Relaxed structures: MnCoNi4

In MnCoNi4, every Mn atom was replaced by Fe, Pd or Pt. Each began in the structure of MnCoNi4, and the atoms and the lattice relaxed within its symmetry.

FeCoNi4 (Pmmm), spin-polarized, relaxed in r2SCAN (VASP):
{"group": "Pmmm", "cell": {"a": 2.471, "b": 3.502, "c": 7.451}, "sites": [["Co", "1h", 0.5, 0.5, 0.5], ["Fe", "1a", 0, 0, 0], ["Ni", "2q", 0, 0, 0.3355], ["Ni", "2t", 0.5, 0.5, 0.1693]]}

PdCoNi4 (Pmmm), spin-polarized, relaxed in r2SCAN (VASP):
{"group": "Pmmm", "cell": {"a": 2.539, "b": 3.536, "c": 7.612}, "sites": [["Co", "1h", 0.5, 0.5, 0.5], ["Ni", "2q", 0, 0, 0.3419], ["Ni", "2t", 0.5, 0.5, 0.1833], ["Pd", "1a", 0, 0, 0]]}

PtCoNi4 (Pmmm), spin-polarized, relaxed in r2SCAN (VASP):
{"group": "Pmmm", "cell": {"a": 2.568, "b": 3.537, "c": 7.598}, "sites": [["Co", "1h", 0.5, 0.5, 0.5], ["Ni", "2q", 0, 0, 0.3422], ["Ni", "2t", 0.5, 0.5, 0.1816], ["Pt", "1a", 0, 0, 0]]}

PtCoNi4 (Pmmm), held on the lattice of MnCoNi4, spin-polarized, relaxed in PBEsol (VASP):
{"group": "Pmmm", "cell": {"a": 2.458, "b": 3.466, "c": 7.407}, "sites": [["Co", "1h", 0.5, 0.5, 0.5], ["Ni", "2q", 0, 0, 0.3428], ["Ni", "2t", 0.5, 0.5, 0.1823], ["Pt", "1a", 0, 0, 0]]}

PtCoNi4 (Pmmm), held on the lattice of MnCoNi4, spin-polarized, relaxed in r2SCAN (VASP):
{"group": "Pmmm", "cell": {"a": 2.531, "b": 3.457, "c": 7.588}, "sites": [["Co", "1h", 0.5, 0.5, 0.5], ["Ni", "2q", 0, 0, 0.3427], ["Ni", "2t", 0.5, 0.5, 0.1833], ["Pt", "1a", 0, 0, 0]]}
